Crystal record: HfTa2AlC4 (P1)

HfTa2AlC4 was built from HfTa2AlC4 (C2/m; itself made from HfTiC2 by substitution) by rearranging the Hf and Ta atoms into a pattern of space group P1.

How was it computed?
Structure relaxed by r2SCAN in the program VASP. Relaxed separately: PBEsol (GPAW).

Computing times, on virtual CPUs of a shared Intel Xeon server
Method | k-points | One run
r2SCAN (VASP) | 6×6×6 | not given
r2SCAN (GPAW) | 6×6×6 | 10 min on 8 CPUs
PBEsol (GPAW) | 6×6×6 | 3.7 min on 8 CPUs
rMS-RPBEl (VASP) | 6×6×6 | not given
One run is the wall time to compute the 16-atom cell from scratch, at fixed geometry with those k-points, plus any analysis of its bands, orbitals and charges, which differs between methods.

The formation energy's elemental references include diamond-cubic C. The density of states is a broadened average over interpolated bands, and can be 20% or more from the value at the Fermi level itself.

Where are the atoms?
The crystal is triclinic (P1). Its primitive cell in extended XYZ format, in Å:
16
Lattice="-5.2261 -1.5783 -0.0206 0.9499 3.1535 -5.3918 0.9489 -3.1565 -5.3937" pbc="T T T"
C -0.952 -0.001 -2.024
C -0.007 -0.003 -7.413
C -2.882 -3.125 -6.024
C -2.894 -0.034 -6.062
C -0.462 1.578 -4.726
C -0.451 -1.579 -4.734
C -2.357 -1.561 -8.8
C -3.317 -1.598 -3.429
Al 0.947 3.141 -5.407
Al -4.27 -1.571 -5.416
Hf -3.786 -3.154 -8.107
Hf -1.428 1.574 -6.725
Ta 0.473 -1.584 -2.716
Ta -1.389 -1.578 -6.719
Ta -1.927 0.003 -4.077
Ta -1.917 -3.159 -4.07

What is known of its stability?
At 0 K, the machine-learned potential PET-MAD-S 1.6 finds no imaginary vibration in a supercell of 32 atoms. In r2SCAN another ordering, of space group P1, lies 10 meV/atom lower.

What does the calculation predict?
Property | r2SCAN | PBEsol
Formation energy (eV/atom) | −0.609 | −0.488
Volume per atom (Å³) | 11.12 | 11.00
Density of states within 0.4 eV of E_F (states/eV per atom) | 0.17 | 0.19

It has no band gap in r2SCAN, and the states at the Fermi level are mainly Ta d and C p.